Computed properties of Al6Ga2Te3Se5 (Pm)

This crystal was modelled from In6Ga2Te3Se5 (Pm; itself made from InSe by substitution) by replacing In by Al.

The geometry is from r2SCAN+D3(BJ) (VASP, 450 eV cutoff) under symmetry constraints. Single-point runs followed with the hybrid PBE0@PBE (GPAW). Values from PBE+D3(BJ) (GPAW) follow a separate relaxation.

Computing times, on virtual CPUs of a shared server
Method | k-points | One run
r2SCAN+D3(BJ) (VASP) | 4×7×2 | not given
r2SCAN+D3(BJ) (GPAW) | 4×7×2 | 3.8 min on 8 CPUs
PBE+D3(BJ) (GPAW) | 4×7×2 | 2.9 min on 4 CPUs
r2SCAN+D3(BJ) (GPAW, second run) | 4×7×2 | 6.1 min on 4 CPUs
PBE0@PBE (GPAW) | 2×4×1 | 60 s on 4 CPUs
One run is the wall time to compute the 16-atom cell from scratch, at fixed geometry with those k-points, plus any analysis of its bands, orbitals and charges, which differs between methods.

Spin-orbit coupling is left out of the properties listed below, though the crystal holds Te.

The crystal is monoclinic (Pm). Its primitive cell in extended XYZ format, in Å:
16
Lattice="6.7018 0 0.001 0 3.8759 0 -0.0039 0 16.7206" pbc="T T T"
Ga 6.689 0 9.652
Ga 5.532 1.938 15.532
Se 4.467 0 2.356
Se 4.485 0 14.358
Se 5.586 1.938 10.809
Se 1.113 1.938 2.334
Se 2.229 0 10.814
Al 0.011 0 7.161
Al 5.579 1.938 1.3
Al 3.329 1.938 7.223
Al 3.354 1.938 9.778
Al 2.233 0 1.241
Al 2.309 0 15.411
Te 5.569 1.938 5.85
Te 1.091 1.938 14.129
Te 2.242 0 5.824

At 0 K, the machine-learned potential MACE-MPA-0+D3(BJ) finds no imaginary vibration in a supercell of 64 atoms.

Band gap (eV): r2SCAN+D3(BJ) gives 1.28, PBE0@PBE gives 2.27, PBE+D3(BJ) gives 0.88
Formation energy (eV/atom): r2SCAN+D3(BJ) gives −0.617, PBE+D3(BJ) gives −0.477
Volume per atom (Å³): r2SCAN+D3(BJ) gives 27.15, PBE+D3(BJ) gives 26.74
Harmonic-mean hole mass (m_e): r2SCAN+D3(BJ) gives 0.42, PBE+D3(BJ) gives 0.31

In r2SCAN+D3(BJ) the gap is nearly direct; the valence edge is mainly Se p and Te p.